Relaxed structures: Mo6PtAl

One point defect at a time was put into Mo6PtAl: Pt-on-Al antisite; Mo vacancy; Pt vacancy. The perfect cell has 32 atoms. Its lattice was held, and the atoms relaxed.

A neutral Pt vacancy in Mo6PtAl (Pm-3), 32-atom cell, relaxed in PBEsol (VASP):
{"group": "Im-3", "cell": {"a": 9.883}, "sites": [["Al", "8c", 0.25, 0.25, 0.25], ["Mo", "24g", 0, 0.1256, 0.2447], ["Mo", "24g", 0, 0.3727, 0.2511], ["Pt", "6b", 0, 0, 0.5]]}
